Relaxed structures: NbW3Mo2

In NbW3Mo2, one W atom in 12 (next to 8 W) was replaced by V, Mn or Hf. All runs used one cell of 24 atoms, in which the atoms and the lattice relaxed.

V substituting for W (next to 8 W) in NbW3Mo2 (P4/mmm), 1 in 12, relaxed in r2SCAN:
{"group": "I4/mmm", "cell": {"a": 6.341, "c": 19.098}, "sites": [["Mo", "4e", 0, 0, 0.1638], ["Mo", "4e", 0, 0, 0.3362], ["Mo", "8g", 0, 0.5, 0.1641], ["Nb", "8f", 0.25, 0.25, 0.25], ["V", "2b", 0, 0, 0.5], ["W", "2a", 0, 0, 0], ["W", "4c", 0, 0.5, 0], ["W", "16m", 0.2487, 0.2487, 0.4176]]}

V substituting for W (next to 8 W) in NbW3Mo2 (P4/mmm), 1 in 12, relaxed in PBEsol:
{"group": "I4/mmm", "cell": {"a": 6.305, "c": 18.966}, "sites": [["Mo", "4e", 0, 0, 0.1641], ["Mo", "4e", 0, 0, 0.3358], ["Mo", "8g", 0, 0.5, 0.1645], ["Nb", "8f", 0.25, 0.25, 0.25], ["V", "2b", 0, 0, 0.5], ["W", "2a", 0, 0, 0], ["W", "4c", 0, 0.5, 0], ["W", "16m", 0.2485, 0.2485, 0.4175]]}

Mn substituting for W (next to 8 W) in NbW3Mo2 (P4/mmm), 1 in 12, spin-polarized, relaxed in r2SCAN:
{"group": "I4/mmm", "cell": {"a": 6.345, "c": 19.083}, "sites": [["Mn", "2a", 0, 0, 0], ["Mo", "4e", 0, 0, 0.1623], ["Mo", "4e", 0, 0, 0.3351], ["Mo", "8g", 0, 0.5, 0.1641], ["Nb", "8f", 0.25, 0.25, 0.25], ["W", "2b", 0, 0, 0.5], ["W", "4c", 0, 0.5, 0], ["W", "16m", 0.2498, 0.2498, 0.4171]]}

Mn substituting for W (next to 8 W) in NbW3Mo2 (P4/mmm), 1 in 12, spin-polarized, relaxed in PBEsol:
{"group": "I4/mmm", "cell": {"a": 6.296, "c": 18.934}, "sites": [["Mn", "2b", 0, 0, 0.5], ["Mo", "4e", 0, 0, 0.1649], ["Mo", "4e", 0, 0, 0.3368], ["Mo", "8g", 0, 0.5, 0.1642], ["Nb", "8f", 0.25, 0.25, 0.25], ["W", "2a", 0, 0, 0], ["W", "4c", 0, 0.5, 0], ["W", "16m", 0.2483, 0.2483, 0.4177]]}

Hf substituting for W (next to 8 W) in NbW3Mo2 (P4/mmm), 1 in 12, relaxed in r2SCAN:
{"group": "I4/mmm", "cell": {"a": 6.379, "c": 19.197}, "sites": [["Hf", "2b", 0, 0, 0.5], ["Mo", "4e", 0, 0, 0.1642], ["Mo", "4e", 0, 0, 0.3354], ["Mo", "8g", 0, 0.5, 0.1648], ["Nb", "8f", 0.25, 0.25, 0.25], ["W", "2a", 0, 0, 0], ["W", "4c", 0, 0.5, 0], ["W", "16m", 0.2469, 0.2469, 0.0842]]}

Hf substituting for W (next to 8 W) in NbW3Mo2 (P4/mmm), 1 in 12, relaxed in PBEsol:
{"group": "I4/mmm", "cell": {"a": 6.341, "c": 19.067}, "sites": [["Hf", "2b", 0, 0, 0.5], ["Mo", "4e", 0, 0, 0.1645], ["Mo", "4e", 0, 0, 0.3348], ["Mo", "8g", 0, 0.5, 0.1651], ["Nb", "8f", 0.25, 0.25, 0.25], ["W", "2a", 0, 0, 0], ["W", "4c", 0, 0.5, 0], ["W", "16m", 0.2473, 0.2473, 0.0843]]}
